Trigonal LaAuNiZn from first principles

LaAuNiZn was modelled from LaRhNiZn (R3m) by replacing Rh by Au.

Method
Our DFT code relaxed the cell in r2SCAN, with our DFT code's soft PAW datasets, plane waves to 500 eV, Gaussian smearing of 0.1 eV. A copy was also relaxed with the hybrid HSE06 (our DFT code).

Computing times, on virtual CPUs of a shared AMD EPYC server
Method | k-points | One run
r2SCAN (our DFT code) | 11×11×11 | 1.7 min on 1 CPU
r2SCAN+SOC (our DFT code) | 11×11×11 | 2.5 min on 8 CPUs
TM (VASP) | 11×11×11 | not given
HSE03 (our DFT code) | 9×9×9 | 2.2 min on 6 CPUs
HSE06 (our DFT code) | 9×9×9 | 94 s on 6 CPUs
PBEsol+DMFT (w2dynamics) | 12×12×12 | not given
One run is the wall time to compute the 4-atom cell from scratch, at fixed geometry with those k-points, plus any analysis of its bands, orbitals and charges, which differs between methods. DMFT's k-points and times are for primitive cells, which can have fewer atoms, and one run covers its bands and all the iterations of its loop.

The properties listed below are for a state with no moment on Ni. The plasma energy is the unscreened one, from the bands' slopes on the Fermi surface, which was sampled on a fine grid of its own, and not on the k-mesh. It is not the plasmon's energy, which is shifted by transitions between bands. Among metals that have been measured, Drude fits to optical data mostly come within 10% of such values for simple and noble metals. They are up to about 40% lower for transition metals and their compounds, and lower still for strongly correlated ones. The mean over directions is a root mean square. Spin-orbit coupling can matter with Au: in tests on metals with 5d elements, it lowered the plasma energy by 5% typically and 17% at most. The resistivity is only the part that phonons cause in a perfect, ordered crystal, by the Boltzmann equation with harmonic phonons and no thermal expansion. In tests, half of 74 compounds measured 1.1 to 2 times r2SCAN's value, or 1.2 to 2.1 times PBEsol's, in part from their defects. A quarter measured more, carbides often several times as much, and a few about a third less than was computed. Spin-orbit coupling is left out, and can matter with Au: in tests with Ta, W, Re, Ir and Pt, leaving it out put the resistivity 4 to 36% low. The mean over directions is the inverse of the mean conductivity, and is near a polycrystal's value. HSE06 tends to make a metal's bands too wide and its moments too large, so a GGA is often nearer to measurement.

Structure
The crystal is trigonal (R3m). Its primitive cell in POSCAR format:
LaAuNiZn
1.0
-2.1647 3.7494 0
2.1647 3.7494 0
-2.1647 -1.2498 -4.9835
Ni Zn Au La
1 1 1 1
Direct
0.8026 0.3949 0.5923
0.4869 0.0262 0.5393
0.2114 0.5771 0.3657
0.0061 0.9878 0.9817

Properties
Property | Method and value
Formation energy (eV/atom) | r2SCAN gives −0.499, HSE06 gives −0.492
Volume per atom (Å³) | r2SCAN gives 20.22, HSE06 gives 20.41
Resistivity from phonons at 300 K (mean over directions), in μΩ cm | r2SCAN gives 21.2
Drude plasma energy (mean over directions), in eV | r2SCAN gives 4.75

It has no band gap in r2SCAN. It has none in HSE03 or HSE06 either. Dynamical mean-field theory (PBEsol+DMFT in w2dynamics; U = 8.5 eV and J = 0.93 eV on Ni d; no 4f states) describes the paramagnet at 600 K. Such results depend on U and J. The paramagnet is a Fermi liquid. It has a mass enhancement of 1.1 and no large unscreened d moment.

Stability
At 0 K, r2SCAN finds no imaginary vibration in a supercell of 256 atoms.